Relaxed structures: NbWS3Se

In NbWS3Se, one Se atom in 4 (next to 2 Nb and 1 W) was replaced by P, Br or Te. All runs used one cell of 24 atoms, in which the atoms and the lattice relaxed.

NbWS3Se (P1), relaxed in r2SCAN+D3(BJ):
24
Lattice="0.0007 -6.5744 0.0001 1.1903 3.2872 -5.5766 11.5062 -1.645 5.3471" pbc="T T T"
W 4.06 -1.644 -4.018
W 4.06 1.643 -4.018
S 2.383 -3.288 -3.414
S 2.383 0 -3.414
S 5.349 -3.287 -2.785
S 5.349 0 -2.785
Nb 3.455 -3.287 -1.179
Nb 3.454 0 -1.179
S 1.739 -4.931 -0.57
S 1.739 -1.644 -0.57
S 7.873 -3.288 -0.315
S 7.872 -0.001 -0.315
S 4.771 -4.931 0.079
S 4.771 -1.644 0.079
Se 11.075 -3.288 0.379
Se 11.075 -0.001 0.379
Nb 9.177 -4.932 0.917
Nb 9.176 -1.645 0.916
S 7.318 -4.932 2.544
S 7.318 -1.645 2.544
Se 10.413 -4.932 3.192
Se 10.413 -1.645 3.192
W 8.573 -6.576 3.795
W 8.573 -3.288 3.795

NbWS3Se (P1), relaxed in rVV10:
24
Lattice="0.0014 -6.6659 0.0002 1.2082 3.3329 -5.6538 11.5904 -1.669 5.4015" pbc="T T T"
W 4.098 -1.667 -4.079
W 4.097 1.666 -4.079
S 2.394 -3.334 -3.468
S 2.393 -0.001 -3.468
S 5.408 -3.333 -2.828
S 5.407 0 -2.828
Nb 3.485 -3.334 -1.206
Nb 3.484 -0.001 -1.206
S 1.745 -5 -0.588
S 1.745 -1.667 -0.588
S 7.926 -3.335 -0.331
S 7.925 -0.002 -0.331
S 4.818 -5 0.072
S 4.817 -1.667 0.072
Se 11.179 -3.335 0.376
Se 11.178 -0.002 0.376
Nb 9.245 -5.001 0.921
Nb 9.244 -1.669 0.921
S 7.359 -5.002 2.564
S 7.358 -1.669 2.564
Se 10.514 -5.001 3.225
Se 10.513 -1.668 3.225
W 8.634 -6.668 3.831
W 8.633 -3.335 3.831

P substituting for Se (next to 2 Nb and 1 W) in NbWS3Se (P1), 1 in 4, relaxed in r2SCAN+D3(BJ):
24
Lattice="0 -6.5697 0 1.1662 3.2849 -5.5716 11.4709 -1.6425 5.3843" pbc="T T T"
W 4.009 -1.643 -3.993
W 4.013 1.643 -3.994
S 2.333 -3.289 -3.388
S 2.333 0.004 -3.388
S 5.305 -3.285 -2.765
S 5.304 0 -2.766
Nb 3.415 -3.281 -1.157
Nb 3.416 -0.004 -1.157
S 1.705 -4.928 -0.545
S 1.695 -1.642 -0.538
S 7.866 -3.285 -0.289
S 7.775 0 -0.307
S 4.737 -4.927 0.093
S 4.741 -1.643 0.094
Se 11.054 -3.285 0.392
P 10.976 0 0.369
Nb 9.184 -4.983 0.909
Nb 9.184 -1.586 0.908
S 7.326 -4.922 2.57
S 7.326 -1.648 2.571
Se 10.406 -4.926 3.214
Se 10.405 -1.644 3.214
W 8.569 -6.569 3.812
W 8.568 -3.285 3.892

P substituting for Se (next to 2 Nb and 1 W) in NbWS3Se (P1), 1 in 4, relaxed in rVV10:
24
Lattice="0.0003 -6.6584 0.0001 1.1827 3.3292 -5.6464 11.5682 -1.6651 5.4428" pbc="T T T"
W 4.053 -1.665 -4.047
W 4.057 1.665 -4.047
S 2.35 -3.333 -3.435
S 2.35 0.003 -3.435
S 5.372 -3.329 -2.802
S 5.37 -0.001 -2.803
Nb 3.452 -3.327 -1.178
Nb 3.453 -0.003 -1.178
S 1.718 -4.994 -0.557
S 1.708 -1.665 -0.55
S 7.921 -3.33 -0.301
S 7.83 -0.001 -0.321
S 4.793 -4.993 0.091
S 4.796 -1.666 0.092
Se 11.163 -3.329 0.39
P 11.077 0 0.365
Nb 9.255 -5.05 0.912
Nb 9.255 -1.609 0.911
S 7.373 -4.987 2.591
S 7.374 -1.672 2.592
Se 10.511 -4.993 3.243
Se 10.511 -1.666 3.244
W 8.633 -6.658 3.847
W 8.637 -3.33 3.933

Br substituting for Se (next to 2 Nb and 1 W) in NbWS3Se (P1), 1 in 4, relaxed in r2SCAN+D3(BJ):
24
Lattice="0.0003 -6.5612 0.0001 1.1925 3.2806 -5.5721 11.5193 -1.6408 5.3416" pbc="T T T"
W 4.068 -1.64 -4.017
W 4.067 1.64 -4.015
S 2.387 -3.279 -3.413
S 2.387 -0.002 -3.413
S 5.356 -3.28 -2.782
S 5.356 0 -2.782
Nb 3.462 -3.283 -1.181
Nb 3.462 0.003 -1.181
S 1.742 -4.921 -0.573
S 1.745 -1.641 -0.575
S 7.87 -3.281 -0.31
S 7.927 -0.001 -0.307
S 4.779 -4.921 0.079
S 4.775 -1.64 0.078
Se 11.075 -3.281 0.371
Br 11.125 0 0.383
Nb 9.171 -4.89 0.957
Nb 9.171 -1.672 0.957
S 7.297 -4.913 2.535
S 7.297 -1.649 2.535
Se 10.432 -4.928 3.194
Se 10.432 -1.634 3.194
W 8.588 -3.281 3.734
W 8.574 -6.562 3.767

Br substituting for Se (next to 2 Nb and 1 W) in NbWS3Se (P1), 1 in 4, relaxed in rVV10:
24
Lattice="0.0003 -6.6519 0 1.2088 3.3259 -5.6481 11.6084 -1.6636 5.3998" pbc="T T T"
W 4.105 -1.663 -4.075
W 4.104 1.663 -4.073
S 2.398 -3.325 -3.463
S 2.397 -0.002 -3.463
S 5.414 -3.326 -2.823
S 5.414 0 -2.823
Nb 3.492 -3.328 -1.204
Nb 3.492 0.002 -1.204
S 1.748 -4.989 -0.588
S 1.751 -1.663 -0.59
S 7.922 -3.327 -0.323
S 7.982 -0.001 -0.32
S 4.826 -4.99 0.073
S 4.824 -1.663 0.072
Se 11.184 -3.326 0.37
Br 11.232 0 0.383
Nb 9.243 -4.955 0.961
Nb 9.242 -1.698 0.961
S 7.339 -4.982 2.556
S 7.339 -1.671 2.556
Se 10.536 -4.995 3.229
Se 10.535 -1.657 3.229
W 8.638 -6.652 3.808
W 8.652 -3.326 3.771

Te substituting for Se (next to 2 Nb and 1 W) in NbWS3Se (P1), 1 in 4, relaxed in r2SCAN+D3(BJ):
24
Lattice="0.0004 -6.5831 -0.0003 1.1993 3.2912 -5.5867 11.6449 -1.6462 5.3684" pbc="T T T"
W 4.134 -1.646 -4.016
W 4.132 1.646 -4.012
S 2.457 -3.288 -3.408
S 2.457 -0.004 -3.408
S 5.418 -3.291 -2.778
S 5.417 -0.001 -2.778
Nb 3.524 -3.294 -1.171
Nb 3.522 0.003 -1.17
S 1.802 -4.937 -0.562
S 1.812 -1.646 -0.562
S 7.967 -3.292 -0.312
S 7.907 -0.001 -0.332
S 4.836 -4.937 0.092
S 4.833 -1.646 0.091
Se 11.098 -3.292 0.354
Te 11.425 0 0.455
Nb 9.225 -4.995 0.919
Nb 9.225 -1.59 0.919
S 7.37 -4.913 2.547
S 7.37 -1.671 2.547
Se 10.471 -4.93 3.195
Se 10.471 -1.654 3.195
W 8.633 -6.584 3.75
W 8.628 -3.292 3.821

Te substituting for Se (next to 2 Nb and 1 W) in NbWS3Se (P1), 1 in 4, relaxed in rVV10:
24
Lattice="0.0006 -6.6752 0.0003 1.2139 3.3378 -5.6647 11.7318 -1.6701 5.431" pbc="T T T"
W 4.172 -1.669 -4.078
W 4.17 1.669 -4.073
S 2.47 -3.333 -3.46
S 2.47 -0.004 -3.46
S 5.478 -3.337 -2.821
S 5.476 0 -2.821
Nb 3.555 -3.341 -1.195
Nb 3.553 0.004 -1.195
S 1.809 -5.006 -0.577
S 1.82 -1.669 -0.579
S 8.01 -3.339 -0.319
S 7.961 -0.002 -0.341
S 4.886 -5.006 0.085
S 4.883 -1.669 0.084
Se 11.204 -3.339 0.36
Te 11.527 -0.002 0.455
Nb 9.291 -5.057 0.927
Nb 9.291 -1.621 0.927
S 7.41 -4.987 2.573
S 7.41 -1.691 2.574
Se 10.568 -5.003 3.234
Se 10.567 -1.675 3.234
W 8.688 -6.676 3.805
W 8.687 -3.339 3.863
